Relaxed structures: BiTeCl

A uniaxial stress strained a sheet of BiTeCl along a shortest lattice vector. Positive strain is tensile. The atoms and the rest of the lattice relaxed, so that the only stress is the imposed one.

A sheet of BiTeCl, relaxed in PBEsol (GPAW):
3
Lattice="4.2153 0 0 -2.1076 3.6506 0 0 0 16.4521" pbc="T T F"
Cl 0 0 6.557
Bi 0 2.434 8.156
Te 2.108 1.217 9.927

A sheet of BiTeCl, -1.6% uniaxial strain along a shortest lattice vector, relaxed in PBEsol (GPAW):
3
Lattice="4.1478 0 0 -2.0739 3.6655 0 0 0 16.4521" pbc="T T F"
Cl 0 0.02 6.543
Bi 0 2.442 8.158
Te 2.074 1.204 9.94

A sheet of BiTeCl, -0.8% uniaxial strain along a shortest lattice vector, relaxed in PBEsol (GPAW):
3
Lattice="4.1816 0 0 -2.0908 3.6581 0 0 0 16.4521" pbc="T T F"
Cl 0 0.01 6.55
Bi 0 2.438 8.157
Te 2.091 1.21 9.933

A sheet of BiTeCl, +0.8% uniaxial strain along a shortest lattice vector, relaxed in PBEsol (GPAW):
3
Lattice="4.249 0 0 -2.1245 3.643 0 0 0 16.4521" pbc="T T F"
Cl 2.125 3.633 6.564
Bi 0 2.429 8.156
Te 2.125 1.223 9.921

A sheet of BiTeCl, +1.6% uniaxial strain along a shortest lattice vector, relaxed in PBEsol (GPAW):
3
Lattice="4.2827 0 0 -2.1414 3.6352 0 0 0 16.4521" pbc="T T F"
Cl 2.141 3.616 6.571
Bi 0 2.425 8.155
Te 2.141 1.229 9.914

A sheet of BiTeCl, +1.6% uniaxial strain along a shortest lattice vector, other dimensions held, relaxed in PBEsol (GPAW):
3
Lattice="4.2827 0 0 -2.1414 3.6505 0 0 0 16.4521" pbc="T T F"
Cl 2.141 3.636 6.577
Bi 0 2.435 8.155
Te 2.141 1.231 9.91
